Relaxed structures: Mn2CoGe

In Mn2CoGe, one Ge atom in 8 was replaced by As or In. All runs used one cell of 32 atoms, in which the atoms and the lattice relaxed.

As substituting for Ge in Mn2CoGe (P4/mmm), 1 in 8, spin-polarized, relaxed in PBEsol:
{"group": "I4/mmm", "cell": {"a": 10.103, "c": 7.236}, "sites": [["As", "2a", 0, 0, 0], ["Co", "8i", 0, 0.2504, 0], ["Co", "8j", 0, 0.2496, 0.5], ["Ge", "2b", 0, 0, 0.5], ["Ge", "4c", 0, 0.5, 0], ["Ge", "8h", 0.2499, 0.2499, 0], ["Mn", "16k", 0.1251, 0.3749, 0.25], ["Mn", "16m", 0.1251, 0.1251, 0.2502]]}

In substituting for Ge in Mn2CoGe (P4/mmm), 1 in 8, spin-polarized, relaxed in PBEsol:
{"group": "I4/mmm", "cell": {"a": 10.18, "c": 7.264}, "sites": [["Co", "8i", 0, 0.2551, 0], ["Co", "8j", 0, 0.2534, 0.5], ["Ge", "2b", 0, 0, 0.5], ["Ge", "4c", 0, 0.5, 0], ["Ge", "8h", 0.245, 0.245, 0], ["In", "2a", 0, 0, 0], ["Mn", "16k", 0.1239, 0.3761, 0.25], ["Mn", "16m", 0.1281, 0.1281, 0.261]]}
